Crystal record: DyMn16Ir12 (R3m)

The starting structure is that of Mg16PmAl12 (R3m), with Pm replaced by Dy, Mg replaced by Mn, and Al replaced by Ir.

Method
VASP relaxed the atoms and the lattice in PBE, with PBE PAW potentials (Mn_pv, Dy_3, Ir), a 520 eV cutoff, Gaussian smearing of 0.1 eV and 4×4×4 k-points along the computed cell's own vectors. The spins are collinear and spin–orbit coupling is left out, so no moment has an orbital part. An atom's moment is the part within a sphere round it, so the atoms' moments needn't add up to the cell's. In a test, such moments on V to Ni lay typically 0.2 to 0.4 μB from measured ordered moments.

Computing times, on virtual CPUs of a shared server
Method | k-points | Work | Runs | Total CPU time
PBE (VASP) | 4×4×4 | 1 cell of 29 atoms, relaxed | 3 | 5.8 h
A total includes any relaxation, mostly from another method's geometry, and further runs for band edges, spin states, other properties or references, whose cells and meshes can differ.

The 4f electrons of Dy are frozen in the core, as in Dy³⁺, so no computed moment includes theirs. By Hund's rules the free ion has 10 μB, from spin and orbit together, and a crystal's field can lower that. The PBE formation energy is against the pure elements, each relaxed by the same method, and has no fitted corrections. In a test on known compounds, such values lay typically 0.05 eV per atom from measured enthalpies, and over 0.18 in one case of ten. It doesn't show whether the crystal is stable against other compounds.

Structure
The crystal is trigonal, R3m (No. 160, hexagonal axes), with a = 13.375 Å, c = 8.251 Å. These and the sites are of the conventional cell, and the computed one has 29 atoms.

Element | Site | Position | Spin moment in PBE, without the 4f electrons of Dy (μB)
Mn | 9b | 0.1077, 0.2153, 0.5058 | 2.96
Mn | 3a | 0, 0, 0.9830 | 3.86
Mn | 9b | 0.4296, 0.2148, 0.2151 | 3.60
Mn | 9b | 0.2010, 0.4019, 0.1156 | 2.98
Mn | 18c | 0.3731, 0.0268, 0.0259 | 2.97
Dy | 3a | 0, 0, 0.3537 | −0.03
Ir | 9b | 0.6012, 0.2024, 0.0194 | −0.06
Ir | 9b | 0.5397, 0.0794, 0.2681 | −0.02
Ir | 18c | 0.0030, 0.1953, 0.1893 | −0.06

Results
Net spin moment of the 29-atom cell, without the 4f electrons of Dy: PBE gives 51.31 μB
Formation energy: PBE gives −0.020 eV/atom
Volume: PBE gives 14.69 Å³ per atom

In PBE the state given has parallel spins, and no gap or one of under 0.1 eV. Its spins started with sizes of 4 μB on Mn. The crystal was relaxed from a start with parallel spins. No other order was tried, so the true one is left open. The relaxation kept the symmetry of the atoms and their starting spins. Any distortions of under 0.02 Å were then averaged out.